Computed properties of MgNiCu (Imma)

The starting structure is a calculated one from the Alexandria database (agm005679363).

Method
Our DFT code relaxed the cell in r2SCAN, with our DFT code's soft PAW datasets, plane waves to 500 eV, Gaussian smearing of 0.1 eV. A copy was also relaxed with PBEsol (our DFT code).

Computing times, on virtual CPUs of a shared Intel Xeon server
Method | k-points | One run
r2SCAN (our DFT code) | 10×10×10 | 2.8 min on 2 CPUs
PBEsol (our DFT code) | 10×10×10 | 3.4 min on 1 CPU
TM (VASP) | 10×10×10 | not given
r2SCAN+rVV10 (our DFT code) | 10×10×10 | 2.7 min on 1 CPU
HSE06 (our DFT code) | 8×8×8 | 3.4 min on 6 CPUs
One run is the wall time to compute the 6-atom cell from scratch, at fixed geometry with those k-points, plus any analysis of its bands, orbitals and charges, which differs between methods.

The properties listed below are for a state with no moment on Ni. The plasma energy is the unscreened one, from the bands' slopes on the Fermi surface, which was sampled on a fine grid of its own, and not on the k-mesh. It is not the plasmon's energy, which is shifted by transitions between bands. Among metals that have been measured, Drude fits to optical data mostly come within 10% of such values for simple and noble metals. They are up to about 40% lower for transition metals and their compounds, and lower still for strongly correlated ones. The mean over directions is a root mean square. The resistivity is only the part that phonons cause in a perfect, ordered crystal, by the Boltzmann equation with harmonic phonons and no thermal expansion. In tests, half of 74 compounds measured 1.1 to 2 times r2SCAN's value, or 1.2 to 2.1 times PBEsol's, in part from their defects. A quarter measured more, carbides often several times as much, and a few about a third less than was computed. The mean over directions is the inverse of the mean conductivity, and is near a polycrystal's value.

Structure
Orthorhombic, Imma (No. 74), with a = 4.818 Å, b = 4.890 Å, c = 6.818 Å
Mg 4e (0, 1/4, 0.372)
Ni 4a (0, 0, 0)
Cu 4d (1/4, 1/4, 3/4)

Stability
At 0 K, r2SCAN finds no imaginary vibration in a supercell of 384 atoms.

Properties
Property | Method and value
Formation energy (eV/atom) | r2SCAN gives −0.132, PBEsol gives −0.159
Volume per atom (Å³) | r2SCAN gives 13.39, PBEsol gives 13.28
Resistivity from phonons at 300 K (mean over directions), in μΩ cm | r2SCAN gives 7.7, PBEsol gives 7.5
Drude plasma energy (mean over directions), in eV | r2SCAN gives 5.29, PBEsol gives 5.12

It has no band gap in r2SCAN. It has none in HSE06 either.